Computed properties of BaScF5 (P4/mmm)

BaScF5 was derived from BaYF5 (P4/mmm) by replacing Y by Sc.

Structure relaxed by r2SCAN in our DFT code. Also run on that structure: G0W0@PBE (VASP). Relaxed separately: PBEsol (our DFT code).

Computing times, on virtual CPUs of a shared AMD EPYC server
Method | k-points | One run
r2SCAN (our DFT code) | 7×7×4 | 27 s on 1 CPU
PBEsol (our DFT code) | 7×7×4 | 17 s on 1 CPU
B1WC (VASP) | 4×4×2 | not given
HSE06 (VASP) | 4×4×2 | not given
G0W0@PBE (VASP) | 6×6×3 | not given
RPA@r2SCAN (VASP) | n/a | not given
G0W0+BSE (VASP) | 5×5×3 | not given
One run is the wall time to compute the 7-atom cell from scratch, at fixed geometry with those k-points, plus any analysis of its bands, orbitals and charges, which differs between methods. The time of a method with +BSE in its name includes its semilocal bands and screening, but not the run whose gap it borrows. The RPA's time for a cell covers about twenty starts of its program, on the primitive cell and several k-meshes, which count as one run.

A machine-learned potential finds that this structure, once disturbed, distorts and gains at least 29 meV per atom. The G0W0@PBE gap is rough, as its basis and k-mesh aren't fully converged.

Property | r2SCAN | G0W0@PBE | PBEsol
Band gap (eV) | 5.73 | 9.08 | 5.19
Formation energy (eV/atom) | −4.177 | n/a | −3.870
Volume per atom (Å³) | 12.91 | n/a | 12.69
Mean static permittivity | 20.3 | n/a | 24.5
Bulk modulus (GPa) | n/a | n/a | 103
Harmonic-mean electron mass (m_e) | 3.359 | n/a | 3.032

In r2SCAN the gap is indirect; the valence edge is mainly F p; the conduction edge is mainly Sc d. In VASP, PBEsol gives a mean static permittivity of 21.8 (while in our DFT code it gives 24.5). evGW0@r2SCAN in the program VASP has no result, as its cycles of GW didn't settle. Excitons were added by the Bethe-Salpeter equation (G0W0+BSE, in VASP), on PBEsol bands moved rigidly to the gap of G0W0@PBE. In tests, such excitons' binding energies lay up to 35% above those of published calculations. The ions are held still. In a polar crystal their screening weakens the real binding, at times severalfold if it is well under 1 eV. The equation's k-mesh and limited bands can put its refractive index 5% off, or 10% near the absorption edge. Too narrow a borrowed gap puts the excitons too low by as much, and an index too high. In G0W0+BSE, the lowest direct exciton's binding energy is 1.79 eV, the lowest bright exciton's energy is 8.00 eV and the mean refractive index at 589 nm is 1.67. The binding energy counts from the smallest direct gap, and that exciton is dark or weak.

At 0 K, r2SCAN finds no imaginary vibration at the zone centre, though the machine-learned potential PET-MAD-S 1.6 finds it unstable, with imaginary vibration in a supercell of 56 atoms (down to 92i cm⁻¹). The RPA's numerical error is about 5 meV per atom in a crystal with a clear gap and 15 in one without, or at times three times that, so it doesn't resolve smaller differences. In RPA@r2SCAN (VASP), at the r2SCAN geometry, this crystal's formation energy from the elements is −4.095 eV/atom.

The crystal is tetragonal, P4/mmm (No. 123), with a = 3.690 Å, c = 6.635 Å. Its sites are F 1c (1/2, 1/2, 0), 4i (0, 1/2, 0.323); Sc 1d (1/2, 1/2, 1/2); Ba 1a (0, 0, 0). Sc has 8 F at 2.19 Å.